Crystal record: TiWGe (P-62m)

TiWGe was modelled from TiCoGe (P-62m) by replacing Co by W.

How was it computed?
Structure relaxed by PBEsol in our DFT code. Also run on that structure: r2SCAN (VASP). Relaxed separately: the machine-learned potential PET-OMat-S.

Computing times, on virtual CPUs of a shared Intel Xeon (Granite Rapids) server
Method | k-points | One run
PBEsol (our DFT code) | 6×6×8 | 81 s on 1 CPU
r2SCAN (VASP) | 6×6×8 | not given
PET-OMat-S | n/a | under 1 s on 1 CPU
One run is the wall time to compute the 9-atom cell from scratch, at fixed geometry with those k-points, plus any analysis of its bands, orbitals and charges, which differs between methods.

The cell's proportions changed by 31% as it relaxed. The density of states is a broadened average over interpolated bands, and can be 20% or more from the value at the Fermi level itself.

Where are the atoms?
The crystal is hexagonal (P-62m). Its primitive cell in POSCAR format:
TiWGe
1.0
6.9974 0 0
-3.4987 6.0599 0
0 0 3.2736
Ti W Ge
3 3 3
Direct
0.613 0 0.5
0.387 0.387 0.5
0 0.613 0.5
0.2669 0 0
0.7331 0.7331 0
0 0.2669 0
0.3333 0.6667 0
0.6667 0.3333 0
0 0 0.5

What does the calculation predict?
Property | PBEsol | PET-OMat-S | r2SCAN
Formation energy (eV/atom) | −0.313 | −0.283 | n/a
Volume per atom (Å³) | 15.42 | 15.92 | n/a
Bulk modulus (GPa) | 198 | 185 | n/a
Density of states at E_F (states/eV per atom) | 0.89 | n/a | 0.79
Shear modulus (GPa) | 71 | 71 | n/a
Debye temperature from elasticity (K) | 342 | 344 | n/a

It has no band gap in PBEsol, and the states at the Fermi level are mainly W d and Ti d. r2SCAN in our DFT code has no result, as it didn't converge within the allowed steps.

What is known of its stability?
At 0 K, PET-OMat-S finds no imaginary vibration in a supercell of 36 atoms.